Relaxed structures: TaVO5

In TaVO5, every O atom was replaced by S or Se. Each began in the structure of TaVO5, and the atoms and the lattice relaxed within its symmetry.

TaVSe5 (Pm), spin-polarized, unstable to distortion according to a learned potential, relaxed in PBE (VASP):
{"group": "Pm", "cell": {"a": 4.959, "b": 4.711, "c": 8.174, "beta": 98.95}, "sites": [["Se", "1a", 0.2285, 0, 0.8999], ["Se", "1a", 0.4133, 0, 0.5155], ["Se", "1a", 0.7731, 0, 0.1215], ["Se", "1b", 0.291, 0.5, 0.2261], ["Se", "1b", 0.821, 0.5, 0.7232], ["Ta", "1a", 0.6787, 0, 0.7971], ["V", "1a", 0.2944, 0, 0.2167]]}
